Crystal record: C16H24F4CuN2 (C2)

C16H24F4CuN2 was derived from C16H24Cl4CuN2 (C2) by replacing Cl by F.

Structure relaxed by HSE06+D3 in the program VASP. Relaxed separately: r2SCAN+D3(BJ) (our DFT code).

Computing times, on virtual CPUs of a shared AMD EPYC server
Method | k-points | One run
HSE06+D3 (VASP) | 3×3×2 | not given
r2SCAN+D3(BJ) (our DFT code) | 4×4×2 | 3.1 min on 2 CPUs
r2SCAN (our DFT code) | 4×4×2 | 87 s on 2 CPUs
TPSSh (VASP) | 2×2×1 | not given
PBEsol+DMFT (w2dynamics) | 6×6×2 | not given
One run is the wall time to compute the 47-atom cell from scratch, at fixed geometry with those k-points, plus any analysis of its bands, orbitals and charges, which differs between methods. Semilocal runs correct the energies, forces and stresses of HSE06+D3 (VASP) for a coarse k-mesh, and a single run's time leaves them out. DMFT's k-points and times are for primitive cells, which can have fewer atoms, and one run covers its bands and all the iterations of its loop.

The formation energy's elemental references include diamond-cubic C. HSE06+D3 (VASP): In tests on layered crystals, this functional mostly had a layer's own lattice within 1%, but put the layers 2 to 3% too far apart. The HSE06+D3 k-mesh is coarse, which can put its gap about 0.05 eV off. The spins were started parallel, and another order may lie lower.

Method | Band gap (eV) | Formation energy (eV/atom) | Spin moment per atom (μB) | Volume per atom (Å³)
HSE06+D3 | 4.37 | n/a | 0.02 | 8.76
r2SCAN+D3(BJ) | 2.42 | −0.401 | 0.02 | 8.55

N12 typically makes a semiconductor's gap 0.9 eV too narrow. N12 in the program VASP disagrees on the band gap, giving 1.26 eV. Dynamical mean-field theory (PBEsol+DMFT in w2dynamics; U = 9.4 eV and J = 0.98 eV on Cu d; a static U of 12 eV on F p and 6 eV on N p) describes the paramagnet at 600 K. Such results depend on U and J, and a gap is typically 0.6 eV off. The paramagnet is an insulator, whose states are 0% Cu d just below the gap and 92% just above. It has a gap of about 3.5 eV and unscreened d moments of up to 0.9 μB.

At 0 K, rVV10 in our DFT code finds no imaginary vibration at the zone centre.

The crystal is monoclinic, C2 (No. 5), with a = 9.724 Å, b = 6.355 Å, c = 13.360 Å, β = 94.1°. Its sites are H 4c (0.133, 0.963, 0.0403), 4c (0.243, 0.141, 0.0905), 4c (0.074, 0.191, 0.0854), 4c (0.021, 0.970, 0.2040), 4c (0.131, 0.649, 0.1614), 4c (0.195, 0.707, 0.2842), 4c (0.298, 0.758, 0.1823), 4c (0.402, 0.066, 0.2479), 4c (0.000, 0.794, 0.3842), 4c (0.004, 0.222, 0.6741), 4c (0.095, 0.454, 0.4617), 4c (0.346, 0.490, 0.4912); C 4c (0.132, 0.981, 0.1982), 4c (0.192, 0.127, 0.2786), 4c (0.193, 0.761, 0.2067), 4c (0.334, 0.150, 0.2952), 4c (0.390, 0.279, 0.3715), 4c (0.106, 0.238, 0.3387), 4c (0.162, 0.368, 0.4150), 4c (0.304, 0.388, 0.4318); N 4c (0.148, 0.074, 0.0971); F 4c (0.387, 0.282, 0.0537), 4c (0.053, 0.365, 0.9118); Cu 2a (0, 0.574, 0).